Relaxed structures: Y3Co3Sn

In Y3Co3Sn, every Co atom was replaced by Fe, Ni, Ir or Pt. Each began in the structure of Y3Co3Sn, and the atoms and the lattice relaxed within its symmetry.

Y3Co3Sn (Cmcm), spin-polarized, relaxed in PBEsol:
{"group": "Cmcm", "cell": {"a": 4.179, "b": 9.941, "c": 12.914}, "sites": [["Co", "4c", 0, 0.297, 0.25], ["Co", "8f", 0, 0.4097, 0.1032], ["Sn", "4a", 0, 0, 0], ["Y", "4c", 0, 0.0031, 0.75], ["Y", "8f", 0, 0.2933, 0.6043]]}

Y3Co3Sn (Cmcm), spin-polarized, relaxed in r2SCAN (doubtful):
{"group": "Cmcm", "cell": {"a": 4.242, "b": 10.165, "c": 13.203}, "sites": [["Co", "4c", 0, 0.2996, 0.25], ["Co", "8f", 0, 0.4089, 0.1043], ["Sn", "4a", 0, 0, 0], ["Y", "4c", 0, 0.0071, 0.75], ["Y", "8f", 0, 0.2933, 0.6035]]}

Y3Fe3Sn (Cmcm), spin-polarized, relaxed in r2SCAN (doubtful):
{"group": "Cmcm", "cell": {"a": 4.32, "b": 10.677, "c": 13.182}, "sites": [["Fe", "4c", 0, 0.2984, 0.25], ["Fe", "8f", 0, 0.4176, 0.0999], ["Sn", "4a", 0, 0, 0], ["Y", "4c", 0, 0.0047, 0.75], ["Y", "8f", 0, 0.2862, 0.6039]]}

Y3Ni3Sn (Cmcm), relaxed in r2SCAN:
{"group": "Cmcm", "cell": {"a": 4.173, "b": 9.88, "c": 13.576}, "sites": [["Ni", "4c", 0, 0.2857, 0.25], ["Ni", "8f", 0, 0.4084, 0.1003], ["Sn", "4a", 0, 0, 0], ["Y", "4c", 0, 0.0109, 0.75], ["Y", "8f", 0, 0.2951, 0.6047]]}

Y3Ir3Sn (Cmcm), relaxed in r2SCAN:
{"group": "Cmcm", "cell": {"a": 4.367, "b": 10.334, "c": 13.416}, "sites": [["Ir", "4c", 0, 0.2628, 0.25], ["Ir", "8f", 0, 0.407, 0.0949], ["Sn", "4a", 0, 0, 0], ["Y", "4c", 0, 0.0141, 0.75], ["Y", "8f", 0, 0.2989, 0.6066]]}

Y3Pt3Sn (Cmcm), relaxed in r2SCAN (doubtful: it relaxed to a cell whose proportions differ from the given one's by over 8%):
{"group": "Cmcm", "cell": {"a": 3.985, "b": 10.268, "c": 15.411}, "sites": [["Pt", "4c", 0, 0.2428, 0.25], ["Pt", "8f", 0, 0.4092, 0.1088], ["Sn", "4a", 0, 0, 0], ["Y", "4c", 0, 0.0306, 0.75], ["Y", "8f", 0, 0.3019, 0.6069]]}

Y3Ir3Sn (Cmcm), held on the lattice of Y3Co3Sn, relaxed in PBEsol:
{"group": "Cmcm", "cell": {"a": 4.179, "b": 9.941, "c": 12.914}, "sites": [["Ir", "4c", 0, 0.2479, 0.25], ["Ir", "8f", 0, 0.4044, 0.095], ["Sn", "4a", 0, 0, 0], ["Y", "4c", 0, 0.024, 0.75], ["Y", "8f", 0, 0.3029, 0.6075]]}

Y3Ir3Sn (Cmcm), held on the lattice of Y3Co3Sn, relaxed in r2SCAN:
{"group": "Cmcm", "cell": {"a": 4.241, "b": 10.168, "c": 13.204}, "sites": [["Ir", "4c", 0, 0.2554, 0.25], ["Ir", "8f", 0, 0.4058, 0.0949], ["Sn", "4a", 0, 0, 0], ["Y", "4c", 0, 0.0189, 0.75], ["Y", "8f", 0, 0.3009, 0.607]]}
